Crystal record: SmTiFe11C (Imm2)

The starting structure is Materials Project mp-1219028.

VASP relaxed the atoms and the lattice in PBE, with PBE PAW potentials (C, Ti_pv, Fe_pv, Sm_3), a 520 eV cutoff, Gaussian smearing of 0.1 eV and 6×6×6 k-points along the computed cell's own vectors. The spins are collinear and spin–orbit coupling is left out, so no moment has an orbital part. An atom's moment is the part within a sphere round it, so the atoms' moments needn't add up to the cell's. In a test, such moments on V to Ni lay typically 0.2 to 0.4 μB from measured ordered moments. In a test, a search of spin orders like the one below ended with antiparallel spins for three in four known antiferromagnets, and with parallel ones for seven in eight ferromagnets.

Computing times, on virtual CPUs of a shared Intel Xeon server
Method | k-points | Work | Runs | Total CPU time
PBE (VASP) | 6×6×6 | 1 cell of 14 atoms, relaxed | 5 | 43 h
A total includes any relaxation, mostly from another method's geometry, and further runs for band edges, spin states, other properties or references, whose cells and meshes can differ.

The 4f electrons of Sm are frozen in the core, as in Sm³⁺, so no computed moment includes theirs. By Hund's rules the free ion has 0.71 μB, from spin and orbit together, and a crystal's field can lower that. The PBE formation energy is against the pure elements, each relaxed by the same method, and has no fitted corrections. In a test on known compounds, such values lay typically 0.05 eV per atom from measured enthalpies, and over 0.18 in one case of ten. It doesn't show whether the crystal is stable against other compounds.

Property | Method and value
Net spin moment of the 14-atom cell, without the 4f electrons of Sm | PBE gives 21.83 μB
Formation energy | PBE gives −0.066 eV/atom
Volume | PBE gives 12.65 Å³ per atom

In PBE the state given has antiparallel spins that don't cancel, and no gap or one of under 0.1 eV. Its spins started with sizes of 3 μB on Fe. The crystal was first relaxed from a start with parallel spins, and two other patterns of signs were then tried at that geometry. The first state is the one given. The nearest other had antiparallel spins that cancel, and lay 127 meV per atom of Fe above it. An order that wasn't tried may lie lower. The relaxation kept the symmetry of the atoms and their starting spins. Any distortions of under 0.02 Å were then averaged out.

The crystal is orthorhombic (Imm2). Its 14-atom cell in extended XYZ format, in Å:
14
Lattice="-2.4439 4.2728 4.2396 2.4439 -4.2728 4.2396 2.4439 4.2728 -4.2396" pbc="T T T"
C 2.444 0 0.014
Ti 0 0 5.364
Fe 2.444 0 1.912
Fe 0 4.273 2.347
Fe 0 2.39 4.22
Fe 2.444 1.883 -0.02
Fe 1.22 2.124 2.127
Fe 1.224 6.397 -2.113
Fe 1.22 -2.124 2.127
Fe 1.224 2.149 -2.113
Fe 0 0 3.033
Fe 0 3.072 0
Fe 0 5.473 0
Sm 0 0 0.061

Spin moments in μB, without the 4f electrons of Sm, in the same order of atoms:
PBE: −0.13 −0.88 1.85 1.80 1.83 1.83 2.29 2.29 2.29 2.29 2.26 2.58 2.58 −0.24